Relaxed structures: BaTiO3

Shear strain was applied to BaTiO3 between [0001] and [11-20]. The strain is the decrease of the right angle between them, in hundredths of a radian. Only the atoms relaxed in the strained cells.

BaTiO3 (R3m), +1.5% shear strain between [0001] and [11-20], relaxed in PBE (VASP):
5
Lattice="2.3857 2.891 -1.6589 2.3641 0.0177 3.3178 2.3426 -2.8555 -1.6589" pbc="T T T"
O 4.602 -1.381 -0.815
O 4.62 1.427 -0.807
Ba 0.02 0.009 0
Ti 3.673 0.045 0.001
O 4.611 0.031 1.62

BaTiO3 (R3m), +3% shear strain between [0001] and [11-20], relaxed in PBE (VASP):
5
Lattice="2.4072 2.9087 -1.6589 2.3641 0.0354 3.3178 2.321 -2.8378 -1.6589" pbc="T T T"
Ba 2.341 -2.818 -1.658
O 4.593 -1.36 -0.822
O 4.629 1.451 -0.803
Ti 3.67 0.092 0.005
O 4.613 0.06 1.619

BaTiO3 (R3m), +4.5% shear strain between [0001] and [11-20], relaxed in PBE (VASP):
5
Lattice="2.4288 2.9264 -1.6589 2.3641 0.0532 3.3178 2.2994 -2.8201 -1.6589" pbc="T T T"
Ba 2.32 -2.789 -1.655
O 4.588 -1.343 -0.832
O 4.639 1.473 -0.801
Ti 3.662 0.145 0.014
O 4.616 0.088 1.615
